Relaxed structures: B3P2Sb

In B3P2Sb, every P atom was replaced by N or As. Each began in the structure of B3P2Sb, and the atoms and the lattice relaxed within its symmetry.

B3P2Sb (P-4m2), relaxed in r2SCAN (our DFT code):
{"group": "P-4m2", "cell": {"a": 3.371, "c": 14.41}, "sites": [["B", "1a", 0, 0, 0], ["B", "1c", 0.5, 0.5, 0.5], ["B", "2e", 0, 0, 0.3056], ["B", "2f", 0.5, 0.5, 0.154], ["P", "2g", 0, 0.5, 0.0771], ["P", "2g", 0, 0.5, 0.7686], ["Sb", "2g", 0, 0.5, 0.4043]]}

B3P2Sb (P-4m2), relaxed in LDA (Quantum ESPRESSO):
{"group": "P-4m2", "cell": {"a": 3.337, "c": 14.253}, "sites": [["B", "1a", 0, 0, 0], ["B", "1c", 0.5, 0.5, 0.5], ["B", "2e", 0, 0, 0.3046], ["B", "2f", 0.5, 0.5, 0.1535], ["P", "2g", 0, 0.5, 0.0768], ["P", "2g", 0, 0.5, 0.7693], ["Sb", "2g", 0, 0.5, 0.4038]]}

B3P2Sb (P-4m2), relaxed in vdW-DF3-opt1 (Quantum ESPRESSO):
{"group": "P-4m2", "cell": {"a": 3.367, "c": 14.393}, "sites": [["B", "1a", 0, 0, 0], ["B", "1c", 0.5, 0.5, 0.5], ["B", "2e", 0, 0, 0.3049], ["B", "2f", 0.5, 0.5, 0.1537], ["P", "2g", 0, 0.5, 0.0769], ["P", "2g", 0, 0.5, 0.7691], ["Sb", "2g", 0, 0.5, 0.4039]]}

B3P2Sb (P-4m2), relaxed in PBE0+SOC (our DFT code):
{"group": "P-4m2", "cell": {"a": 3.358, "c": 14.359}, "sites": [["B", "1a", 0, 0, 0], ["B", "1c", 0.5, 0.5, 0.5], ["B", "2e", 0, 0, 0.3058], ["B", "2f", 0.5, 0.5, 0.1541], ["P", "2g", 0, 0.5, 0.0771], ["P", "2g", 0, 0.5, 0.7685], ["Sb", "2g", 0, 0.5, 0.4043]]}

B3N2Sb (P-4m2), unstable to distortion according to a learned potential, relaxed in PBEsol (our DFT code):
{"group": "P-4m2", "cell": {"a": 2.698, "c": 15.51}, "sites": [["B", "1a", 0, 0, 0], ["B", "1c", 0.5, 0.5, 0.5], ["B", "2e", 0, 0, 0.2232], ["B", "2f", 0.5, 0.5, 0.1132], ["N", "2g", 0, 0.5, 0.0566], ["N", "2g", 0, 0.5, 0.8297], ["Sb", "2g", 0, 0.5, 0.3522]]}

B3N2Sb (P-4m2), unstable to distortion according to a learned potential, relaxed in LDA (Quantum ESPRESSO):
{"group": "P-4m2", "cell": {"a": 2.682, "c": 15.457}, "sites": [["B", "1a", 0, 0, 0], ["B", "1c", 0.5, 0.5, 0.5], ["B", "2e", 0, 0, 0.2224], ["B", "2f", 0.5, 0.5, 0.1129], ["N", "2g", 0, 0.5, 0.0564], ["N", "2g", 0, 0.5, 0.8301], ["Sb", "2g", 0, 0.5, 0.3514]]}

B3N2Sb (P-4m2), unstable to distortion according to a learned potential, relaxed in vdW-DF3-opt1 (Quantum ESPRESSO):
{"group": "P-4m2", "cell": {"a": 2.708, "c": 15.649}, "sites": [["B", "1a", 0, 0, 0], ["B", "1c", 0.5, 0.5, 0.5], ["B", "2e", 0, 0, 0.2219], ["B", "2f", 0.5, 0.5, 0.1125], ["N", "2g", 0, 0.5, 0.0562], ["N", "2g", 0, 0.5, 0.8308], ["Sb", "2g", 0, 0.5, 0.3494]]}

B3N2Sb (P-4m2), unstable to distortion according to a learned potential, relaxed in HSE06 (our DFT code):
{"group": "P-4m2", "cell": {"a": 2.694, "c": 15.553}, "sites": [["B", "1a", 0, 0, 0], ["B", "1c", 0.5, 0.5, 0.5], ["B", "2e", 0, 0, 0.2224], ["B", "2f", 0.5, 0.5, 0.1126], ["N", "2g", 0, 0.5, 0.0563], ["N", "2g", 0, 0.5, 0.8307], ["Sb", "2g", 0, 0.5, 0.3497]]}

B3As2Sb (P-4m2), relaxed in r2SCAN (our DFT code):
{"group": "P-4m2", "cell": {"a": 3.493, "c": 14.854}, "sites": [["As", "2g", 0, 0.5, 0.0793], ["As", "2g", 0, 0.5, 0.762], ["B", "1a", 0, 0, 0], ["B", "1c", 0.5, 0.5, 0.5], ["B", "2e", 0, 0, 0.3162], ["B", "2f", 0.5, 0.5, 0.1585], ["Sb", "2g", 0, 0.5, 0.4088]]}

B3As2Sb (P-4m2), relaxed in PBEsol (our DFT code):
{"group": "P-4m2", "cell": {"a": 3.479, "c": 14.793}, "sites": [["As", "2g", 0, 0.5, 0.0793], ["As", "2g", 0, 0.5, 0.7622], ["B", "1a", 0, 0, 0], ["B", "1c", 0.5, 0.5, 0.5], ["B", "2e", 0, 0, 0.3159], ["B", "2f", 0.5, 0.5, 0.1584], ["Sb", "2g", 0, 0.5, 0.4086]]}

B3As2Sb (P-4m2), relaxed in vdW-DF3-opt1 (Quantum ESPRESSO):
{"group": "P-4m2", "cell": {"a": 3.497, "c": 14.866}, "sites": [["As", "2g", 0, 0.5, 0.0794], ["As", "2g", 0, 0.5, 0.7619], ["B", "1a", 0, 0, 0], ["B", "1c", 0.5, 0.5, 0.5], ["B", "2e", 0, 0, 0.3165], ["B", "2f", 0.5, 0.5, 0.1587], ["Sb", "2g", 0, 0.5, 0.4089]]}

B3As2Sb (P-4m2), relaxed in HSE06 (our DFT code):
{"group": "P-4m2", "cell": {"a": 3.481, "c": 14.806}, "sites": [["As", "2g", 0, 0.5, 0.0794], ["As", "2g", 0, 0.5, 0.7619], ["B", "1a", 0, 0, 0], ["B", "1c", 0.5, 0.5, 0.5], ["B", "2e", 0, 0, 0.3163], ["B", "2f", 0.5, 0.5, 0.1586], ["Sb", "2g", 0, 0.5, 0.4089]]}

B3As2Sb (P-4m2), relaxed in PBE0+SOC (our DFT code):
{"group": "P-4m2", "cell": {"a": 3.48, "c": 14.806}, "sites": [["As", "2g", 0, 0.5, 0.0794], ["As", "2g", 0, 0.5, 0.7619], ["B", "1a", 0, 0, 0], ["B", "1c", 0.5, 0.5, 0.5], ["B", "2e", 0, 0, 0.3164], ["B", "2f", 0.5, 0.5, 0.1587], ["Sb", "2g", 0, 0.5, 0.4089]]}

B3As2Sb (P-4m2), relaxed in LDA (SIESTA):
{"group": "P-4m2", "cell": {"a": 3.482, "c": 14.79}, "sites": [["As", "2g", 0, 0.5, 0.0793], ["As", "2g", 0, 0.5, 0.7621], ["B", "1a", 0, 0, 0], ["B", "1c", 0.5, 0.5, 0.5], ["B", "2e", 0, 0, 0.3164], ["B", "2f", 0.5, 0.5, 0.1585], ["Sb", "2g", 0, 0.5, 0.4087]]}

B3As2Sb (P-4m2), held on the lattice of B3P2Sb, relaxed in r2SCAN (our DFT code):
{"group": "P-4m2", "cell": {"a": 3.371, "c": 14.409}, "sites": [["As", "2g", 0, 0.5, 0.0791], ["As", "2g", 0, 0.5, 0.7626], ["B", "1a", 0, 0, 0], ["B", "1c", 0.5, 0.5, 0.5], ["B", "2e", 0, 0, 0.315], ["B", "2f", 0.5, 0.5, 0.1581], ["Sb", "2g", 0, 0.5, 0.4083]]}

B3As2Sb (P-4m2), held on the lattice of B3P2Sb, relaxed in PBEsol (our DFT code):
{"group": "P-4m2", "cell": {"a": 3.356, "c": 14.341}, "sites": [["As", "2g", 0, 0.5, 0.079], ["As", "2g", 0, 0.5, 0.7629], ["B", "1a", 0, 0, 0], ["B", "1c", 0.5, 0.5, 0.5], ["B", "2e", 0, 0, 0.3147], ["B", "2f", 0.5, 0.5, 0.158], ["Sb", "2g", 0, 0.5, 0.4081]]}

B3As2Sb (P-4m2), held on the lattice of B3P2Sb, relaxed in vdW-DF3-opt1 (Quantum ESPRESSO):
{"group": "P-4m2", "cell": {"a": 3.367, "c": 14.394}, "sites": [["As", "2g", 0, 0.5, 0.0792], ["As", "2g", 0, 0.5, 0.7625], ["B", "1a", 0, 0, 0], ["B", "1c", 0.5, 0.5, 0.5], ["B", "2e", 0, 0, 0.3154], ["B", "2f", 0.5, 0.5, 0.1583], ["Sb", "2g", 0, 0.5, 0.4084]]}

B3As2Sb (P-4m2), held on the lattice of B3P2Sb, relaxed in HSE06 (our DFT code):
{"group": "P-4m2", "cell": {"a": 3.36, "c": 14.358}, "sites": [["As", "2g", 0, 0.5, 0.0791], ["As", "2g", 0, 0.5, 0.7625], ["B", "1a", 0, 0, 0], ["B", "1c", 0.5, 0.5, 0.5], ["B", "2e", 0, 0, 0.3152], ["B", "2f", 0.5, 0.5, 0.1582], ["Sb", "2g", 0, 0.5, 0.4084]]}

B3As2Sb (P-4m2), held on the lattice of B3P2Sb, relaxed in LDA (SIESTA):
{"group": "P-4m2", "cell": {"a": 3.357, "c": 14.317}, "sites": [["As", "2g", 0, 0.5, 0.0791], ["As", "2g", 0, 0.5, 0.7627], ["B", "1a", 0, 0, 0], ["B", "1c", 0.5, 0.5, 0.5], ["B", "2e", 0, 0, 0.3152], ["B", "2f", 0.5, 0.5, 0.1581], ["Sb", "2g", 0, 0.5, 0.4083]]}
